Relaxed structures: NiAsS

Films of NiAsS were cut with (010) or (100) faces. Each has the bulk's composition, and bare surfaces. The in-plane lattice was held at the bulk's, and all atoms relaxed.

NiAsS (Pca21), relaxed in PBEsol:
{"group": "Pca2_1", "cell": {"a": 5.61, "b": 5.613, "c": 5.602}, "sites": [["As", "4a", 0.122, 0.6278, 0.6201], ["Ni", "4a", 0.008, 0.238, 0.5005], ["S", "4a", 0.1171, 0.1306, 0.881]]}

The (100) surface of NiAsS (Pca21), 11.2 Å film, relaxed in r2SCAN:
24
Lattice="5.6775 0 0 0 5.6662 0 0 0 22.7865" pbc="T T F"
As 3.429 4.934 6.441
S 0.637 3.558 6.476
Ni 1.326 5.606 7.226
Ni 4.275 2.902 7.288
S 4.874 0.672 7.604
As 2.063 2.205 7.617
As 2.183 4.972 9.313
S 4.99 3.507 9.359
Ni 1.439 2.819 10.005
Ni 4.377 5.647 9.983
S 0.825 0.648 10.612
As 3.646 2.16 10.62
S 0.825 3.481 12.174
As 3.646 4.993 12.167
Ni 4.377 2.814 12.804
Ni 1.439 5.652 12.781
S 4.99 0.674 13.427
As 2.183 2.139 13.474
S 4.874 3.506 15.182
As 2.063 5.038 15.169
Ni 4.275 0.069 15.499
Ni 1.326 2.773 15.561
S 0.637 0.725 16.311
As 3.429 2.1 16.346

The (100) surface of NiAsS (Pca21), 11.2 Å film, relaxed in PBEsol:
24
Lattice="5.6133 0 0 0 5.6023 0 0 0 22.7865" pbc="T T F"
S 0.603 3.533 6.522
As 3.367 4.856 6.496
Ni 1.281 5.543 7.274
Ni 4.233 2.855 7.36
S 4.814 0.674 7.68
As 2.033 2.169 7.68
As 2.186 4.902 9.321
S 4.958 3.485 9.374
Ni 1.418 2.786 10.035
Ni 4.361 5.592 9.975
S 0.818 0.658 10.634
As 3.608 2.129 10.651
As 3.608 4.93 12.135
S 0.818 3.46 12.153
Ni 4.361 2.791 12.812
Ni 1.418 5.587 12.751
S 4.958 0.684 13.412
As 2.186 2.101 13.465
S 4.814 3.475 15.107
As 2.033 4.97 15.106
Ni 4.233 0.054 15.427
Ni 1.281 2.742 15.513
S 0.603 0.732 16.264
As 3.367 2.055 16.291
